Zn4Cu4As3P (I4mm)

Zn4Cu4As3P was built from MgCuAs (P4/nmm) by replacing 25% of the As by P in an ordered pattern, then replacing Mg by Zn.

Method
PBEsol: plane-wave DFT, gave the structure
HSE06: hybrid DFT, relaxed for itself
PET-OMAD-S: machine-learned potential, relaxed for itself

Computing times, on virtual CPUs of a shared AMD EPYC server
Method | k-points | One run
PBEsol | 6×6×6 | 52 s on 1 CPU
r2SCAN | 6×6×6 | 57 s on 1 CPU
HSE06 | 6×6×6 | 95 s on 8 CPUs
HISS | 6×6×6 | 1.6 min on 8 CPUs
PET-OMAD-S | n/a | under 1 s on 1 CPU
One run is the wall time to compute the 12-atom cell from scratch, at fixed geometry with those k-points, plus any analysis of its bands, orbitals and charges, which differs between methods.

A machine-learned potential finds that this structure, once disturbed, distorts and gains at least 25 meV per atom. PBEsol: This metal's shear constants change too much with the k-mesh or smearing to give. The formation energy's elemental references include orthorhombic P. HSE06 tends to make a metal's bands too wide and its moments too large, so a GGA is often nearer to measurement. The density of states is a broadened average over interpolated bands, and can be 20% or more from the value at the Fermi level itself.

Structure
Tetragonal, I4mm (No. 107), with a = 5.581 Å, c = 11.426 Å
Zn 2a (0, 0, 0.9071), 2a (0, 0, 0.3993), 4b (0, 1/2, 0.1005)
Cu 8c (0.244, 0.244, 0.2469)
P 2a (0, 0, 0.1181)
As 2a (0, 0, 0.6134), 4b (0, 1/2, 0.3868)

Stability
At 0 K, PBEsol finds no imaginary vibration at the zone centre, though PET-OMAD-S finds it unstable, with imaginary vibration at the zone centre (down to 35i cm⁻¹).

Properties
Formation energy (eV/atom): PBEsol gives −0.037, HSE06 gives −0.104, PET-OMAD-S gives −0.035
Volume per atom (Å³): PBEsol gives 14.83, HSE06 gives 15.41, PET-OMAD-S gives 14.85
Bulk modulus (GPa): PBEsol gives 103
Density of states within 0.4 eV of E_F (states/eV per atom): PBEsol gives 0.25, HSE06 gives 0.19
Highest phonon at Γ (cm⁻¹): PBEsol gives 306, PET-OMAD-S gives 317

It has no band gap in PBEsol. It has none in HSE06 or HISS either.